Relaxed structures: La2CoTiO6

In La2CoTiO6, every Ti atom was replaced by Ge or Zr. Each began in the structure of La2CoTiO6, and the atoms and the lattice relaxed within its symmetry.

La2CoZrO6 (P4/mmm), held on the lattice of La2CoTiO6, spin-polarized, relaxed in PBEsol (Quantum ESPRESSO):
{"group": "P4/mmm", "cell": {"a": 3.876, "c": 7.57}, "sites": [["Co", "1d", 0.5, 0.5, 0.5], ["La", "2g", 0, 0, 0.2813], ["O", "2e", 0, 0.5, 0.5], ["O", "2f", 0, 0.5, 0], ["O", "2h", 0.5, 0.5, 0.2625], ["Zr", "1c", 0.5, 0.5, 0]]}
